Computed properties of Sc2MnGe2 (P4/mbm)

The starting structure is a calculated one from the Alexandria database (agm002354721).

Method
r2SCAN: meta-GGA DFT (our DFT code), gave the structure
HSE06: hybrid DFT (our DFT code), at the r2SCAN geometry
PBEsol: plane-wave DFT (our DFT code), relaxed for itself

Computing times, on virtual CPUs of a shared AMD EPYC server
Method | k-points | One run
r2SCAN (our DFT code) | 5×5×8 | 1.8 min on 1 CPU
r2SCAN (VASP) | 5×5×8 | not given
PBEsol (our DFT code) | 5×5×8 | 60 s on 1 CPU
r2SCAN+rVV10 (our DFT code) | 5×5×8 | 64 s on 1 CPU
HSE06 (our DFT code) | 5×5×8 | 3.3 min on 12 CPUs
HISS (our DFT code) | 5×5×8 | 2.4 min on 12 CPUs
PBEsol+DMFT (w2dynamics) | 8×6×6 | not given
One run is the wall time to compute the 10-atom cell from scratch, at fixed geometry with those k-points, plus any analysis of its bands, orbitals and charges, which differs between methods. DMFT's k-points and times are for primitive cells, which can have fewer atoms, and one run covers its bands and all the iterations of its loop.

r2SCAN tends to overstate a metal's moments. The formation energy's elemental references include antiferromagnetic fcc Mn. HSE06 tends to make a metal's bands too wide and its moments too large, so a GGA is often nearer to measurement. Bulk Sc2MnGe2 was computed with parallel spins. At its relaxed geometry under PBEsol, the lower of two antiparallel starts ends about 50 meV per magnetic atom lower, so the moment, gap and stability given are not the ground state's. That test may not hold for r2SCAN, which finds much larger moments.

Properties
Method | Formation energy (eV/atom) | Spin moment per atom (μB) | Volume per atom (Å³) | Bulk modulus (GPa)
r2SCAN | −0.759 | 0.74 | 18.27 | n/a
HSE06 | n/a | 0.83 | n/a | n/a
PBEsol | −0.666 | 0.47 | 17.01 | 97

It has no band gap in r2SCAN, and the states at the Fermi level are mainly Sc d and Mn d. It has none in HSE06 or HISS either. Dynamical mean-field theory (PBEsol+DMFT in w2dynamics; U = 6 eV and J = 0.76 eV on Mn d) describes the paramagnet at 600 K. Such results depend on U and J. The paramagnet is a bad metal, in which d electrons of Mn scatter too strongly to form quasiparticles, so it has no mass enhancement. It has unscreened d moments of up to 3.2 μB.

Stability
At 0 K, PBEsol finds no imaginary vibration at the zone centre, though the machine-learned potential PET-OMat-S finds a vibration that is very soft or unstable.

Structure
data_Sc2MnGe2
_symmetry_space_group_name_H-M 'P4/mbm'
_symmetry_Int_Tables_number 127
_cell_length_a 6.736
_cell_length_b 6.736
_cell_length_c 4.026
_cell_angle_alpha 90
_cell_angle_beta 90
_cell_angle_gamma 90
loop_
_atom_site_label
_atom_site_fract_x
_atom_site_fract_y
_atom_site_fract_z
Sc1 0.3289 0.1711 0
Mn1 0 0 0.5
Ge1 0.1347 0.3653 0.5